Relaxed structures: Cu2B2S3Se

The S and Se atoms of Cu2B2S3Se were arranged in different patterns on the sites that they share. All patterns used one cell of 16 atoms with 8 of these sites, and the atoms and the lattice relaxed.

Cu2B2S3Se (P1), C2 order with 50% unlike pairs, relaxed in HSE06 (VASP):
16
Lattice="-5.1785 -2.5252 0.0327 -2.7272 2.5257 -4.506 2.4514 -5.0502 -4.5379" pbc="T T T"
S -1.501 -3.976 -6.774
B -3.106 -4.932 -6.258
S -4.552 -3.693 -5.904
Cu -1.039 -2.518 -5.088
Cu -6.218 0.007 -5.056
Se -2.728 -5.974 -4.505
Se -2.728 -0.923 -4.505
Cu 0.762 -5.046 -3.955
Cu -4.417 -2.521 -3.923
S -0.901 -3.693 -3.108
S -6.08 -1.168 -3.075
B -2.347 -4.932 -2.753
B -2.347 0.119 -2.753
S -3.952 -3.977 -2.236
B -0.379 -2.407 -1.752
S -1.825 -1.168 -1.398

Cu2B2S3Se (P1), C2 order with 50% unlike pairs, relaxed in PBEsol (VASP):
16
Lattice="-5.1963 -2.4838 -0.0144 -2.777 2.4834 -4.4806 2.4189 -4.9671 -4.4663" pbc="T T T"
S -1.568 -3.878 -6.714
B -3.172 -4.848 -6.22
S -4.636 -3.634 -5.85
Cu -6.271 0.004 -5.057
Cu -1.075 -2.48 -5.042
Se -2.777 -5.911 -4.481
Se -2.777 -0.944 -4.481
Cu 0.718 -4.961 -3.905
Cu -4.479 -2.478 -3.919
S -0.919 -3.634 -3.111
S -6.116 -1.151 -3.125
B -2.384 -4.848 -2.741
B -2.383 0.119 -2.741
S -3.987 -3.878 -2.248
B -0.394 -2.364 -1.739
S -1.858 -1.15 -1.369

Cu2B2S3Se (P1), C2 order with 50% unlike pairs, relaxed in r2SCAN (VASP):
16
Lattice="-5.2143 -2.5075 -0.0042 -2.7777 2.5069 -4.5048 2.4361 -5.0145 -4.501" pbc="T T T"
S -1.56 -3.923 -6.756
B -3.172 -4.896 -6.253
S -4.638 -3.668 -5.885
Cu -1.076 -2.503 -5.076
Cu -6.29 0.004 -5.08
Se -2.778 -5.958 -4.505
Se -2.777 -0.944 -4.505
Cu 0.735 -5.009 -3.93
Cu -4.479 -2.503 -3.934
S -0.919 -3.668 -3.124
S -6.133 -1.161 -3.128
B -2.385 -4.895 -2.757
B -2.385 0.119 -2.757
S -3.997 -3.923 -2.255
B -0.394 -2.388 -1.748
S -1.86 -1.161 -1.38

Cu2B2S3Se (C2), C2 order with 42% unlike pairs, relaxed in HSE06 (VASP):
{"group": "C2", "cell": {"a": 7.214, "b": 9.087, "c": 7.219, "beta": 91.14}, "sites": [["B", "2a", 0, 0.763, 0], ["B", "2b", 0, 0.2505, 0.5], ["B", "4c", 0.2451, 0.0139, 0.76], ["Cu", "2a", 0, 0.2629, 0], ["Cu", "2b", 0, 0.7403, 0.5], ["Cu", "4c", 0.2466, 0.518, 0.7615], ["S", "4c", 0.0274, 0.1356, 0.7241], ["S", "4c", 0.0342, 0.6352, 0.2142], ["S", "4c", 0.2196, 0.8858, 0.9721], ["Se", "4c", 0.2281, 0.385, 0.4756]]}

Cu2B2S3Se (C2), C2 order with 42% unlike pairs, relaxed in PBEsol (VASP):
{"group": "C2", "cell": {"a": 7.098, "b": 9.16, "c": 7.106, "beta": 91.23}, "sites": [["B", "2a", 0, 0.9863, 0], ["B", "2b", 0, 0.4995, 0.5], ["B", "4c", 0.2455, 0.7499, 0.2608], ["Cu", "2a", 0, 0.4749, 0], ["Cu", "2b", 0, 0.9985, 0.5], ["Cu", "4c", 0.2472, 0.2555, 0.2622], ["S", "4c", 0.0245, 0.8719, 0.2277], ["S", "4c", 0.0308, 0.3712, 0.717], ["S", "4c", 0.2234, 0.6218, 0.4755], ["Se", "4c", 0.2313, 0.1212, 0.979]]}

Cu2B2S3Se (C2), C2 order with 42% unlike pairs, relaxed in r2SCAN (VASP):
{"group": "C2", "cell": {"a": 7.16, "b": 9.182, "c": 7.166, "beta": 91.12}, "sites": [["B", "2a", 0, 0.9866, 0], ["B", "2b", 0, 0.4992, 0.5], ["B", "4c", 0.2454, 0.7499, 0.2603], ["Cu", "2a", 0, 0.4761, 0], ["Cu", "2b", 0, 0.9987, 0.5], ["Cu", "4c", 0.2471, 0.2548, 0.2625], ["S", "4c", 0.0251, 0.8718, 0.2269], ["S", "4c", 0.0313, 0.3713, 0.7168], ["S", "4c", 0.2225, 0.6219, 0.4745], ["Se", "4c", 0.2304, 0.1212, 0.9783]]}

Cu2B2S3Se (Pc), relaxed in PBEsol (VASP):
{"group": "Pc", "cell": {"a": 5.759, "b": 7.106, "c": 5.827, "beta": 104.35}, "sites": [["B", "2a", 0.2648, 0.3623, 0.0095], ["B", "2a", 0.7654, 0.1235, 0.0077], ["Cu", "2a", 0.2726, 0.1143, 0.4973], ["Cu", "2a", 0.7344, 0.3735, 0.4965], ["S", "2a", 0.1125, 0.1466, 0.1063], ["S", "2a", 0.6096, 0.3454, 0.1025], ["S", "2a", 0.6675, 0.0961, 0.6607], ["Se", "2a", 0.1548, 0.3955, 0.6484]]}

Cu2B2S3Se (P1), relaxed in PBEsol (VASP):
16
Lattice="-5.213 -2.5287 0.0134 -2.8187 2.492 -4.4076 2.3587 -5.0214 -4.4411" pbc="T T T"
Cu -2.084 -2.563 -8.238
B -5.303 -2.43 -7.029
S -1.657 -3.942 -6.571
B -3.283 -4.906 -6.076
S -4.73 -3.665 -5.662
Cu -1.282 -2.348 -5.011
Cu -6.321 0.024 -4.902
Se -2.855 -5.978 -4.357
S -2.828 -0.845 -4.347
Cu -4.407 -2.392 -3.808
Se -0.946 -3.632 -3.053
S -6.148 -1.167 -3.004
B -2.412 0.11 -2.693
S -4.027 -3.89 -2.128
B -0.379 -2.316 -1.552
S -1.883 -1.138 -1.29

Cu2B2S3Se (P1), relaxed in r2SCAN (VASP):
16
Lattice="-5.2331 -2.5514 0.0264 -2.8181 2.5131 -4.4318 2.3778 -5.0643 -4.4782" pbc="T T T"
Cu -2.071 -2.579 -8.29
B -5.304 -2.452 -7.069
S -1.648 -3.981 -6.617
B -3.279 -4.951 -6.109
S -4.73 -3.697 -5.699
Cu -1.268 -2.37 -5.044
Cu -6.337 0.025 -4.923
Se -2.857 -6.022 -4.382
S -2.827 -0.847 -4.37
Cu -4.416 -2.418 -3.822
Se -0.947 -3.663 -3.065
S -6.168 -1.177 -3.006
B -2.415 0.111 -2.707
S -4.038 -3.935 -2.129
B -0.38 -2.338 -1.562
S -1.884 -1.145 -1.297
